Relaxed structures: Ni3Al

Hydrostatic pressure was applied to Ni3Al. The atoms and the lattice relaxed at each pressure.

Ni3Al (Fm-3m), unstable to distortion according to a learned potential, relaxed in PBEsol (VASP):
{"group": "Fm-3m", "cell": {"a": 5.596}, "sites": [["Al", "4b", 0, 0, 0.5], ["Ni", "4a", 0, 0, 0], ["Ni", "8c", 0.25, 0.25, 0.25]]}

Ni3Al (Fm-3m), at 3 GPa, relaxed in PBEsol (VASP):
{"group": "Fm-3m", "cell": {"a": 5.569}, "sites": [["Al", "4b", 0, 0, 0.5], ["Ni", "4a", 0, 0, 0], ["Ni", "8c", 0.25, 0.25, 0.25]]}

Ni3Al (Fm-3m), at 6 GPa, relaxed in PBEsol (VASP):
{"group": "Fm-3m", "cell": {"a": 5.544}, "sites": [["Al", "4b", 0, 0, 0.5], ["Ni", "4a", 0, 0, 0], ["Ni", "8c", 0.25, 0.25, 0.25]]}

Ni3Al (Fm-3m), at 12 GPa, relaxed in PBEsol (VASP):
{"group": "Fm-3m", "cell": {"a": 5.498}, "sites": [["Al", "4b", 0, 0, 0.5], ["Ni", "4a", 0, 0, 0], ["Ni", "8c", 0.25, 0.25, 0.25]]}
